Relaxed structures: Pb4S3Se

In Pb4S3Se, one S atom in 12 (site 2 of 2) was replaced by P, As or Br. All runs used one cell of 32 atoms, in which the atoms and the lattice relaxed.

P substituting for S (site 2 of 2) in Pb4S3Se (R-3m), 1 in 12, relaxed in PBE:
{"group": "R-3m", "cell": {"a": 8.53, "c": 42.042}, "sites": [["P", "3a", 0, 0, 0], ["Pb", "6c", 0, 0, 0.1227], ["Pb", "6c", 0, 0, 0.3744], ["Pb", "18h", 0.0017, 0.5009, 0.8777], ["Pb", "18h", 0.0069, 0.5035, 0.6268], ["S", "6c", 0, 0, 0.25], ["S", "9e", 0, 0.5, 0], ["S", "18h", 0.0004, 0.5002, 0.2515], ["Se", "3b", 0, 0, 0.5], ["Se", "9d", 0, 0.5, 0.5]]}

As substituting for S (site 2 of 2) in Pb4S3Se (R-3m), 1 in 12, relaxed in PBE:
{"group": "R-3m", "cell": {"a": 8.547, "c": 42.106}, "sites": [["As", "3a", 0, 0, 0], ["Pb", "6c", 0, 0, 0.1227], ["Pb", "6c", 0, 0, 0.3745], ["Pb", "18h", 0.0008, 0.5004, 0.8775], ["Pb", "18h", 0.0019, 0.5009, 0.6262], ["S", "6c", 0, 0, 0.2495], ["S", "9e", 0, 0.5, 0], ["S", "18h", 0.0012, 0.5006, 0.2513], ["Se", "3b", 0, 0, 0.5], ["Se", "9d", 0, 0.5, 0.5]]}

Br substituting for S (site 2 of 2) in Pb4S3Se (R-3m), 1 in 12, relaxed in PBE:
{"group": "R-3m", "cell": {"a": 8.618, "c": 42.184}, "sites": [["Br", "3b", 0, 0, 0.5], ["Pb", "6c", 0, 0, 0.126], ["Pb", "6c", 0, 0, 0.3775], ["Pb", "18h", 0.0043, 0.5021, 0.6236], ["Pb", "18h", 0.0166, 0.5083, 0.8768], ["S", "6c", 0, 0, 0.2492], ["S", "9d", 0, 0.5, 0.5], ["S", "18h", 0.0002, 0.5001, 0.7514], ["Se", "3a", 0, 0, 0], ["Se", "9e", 0, 0.5, 0]]}
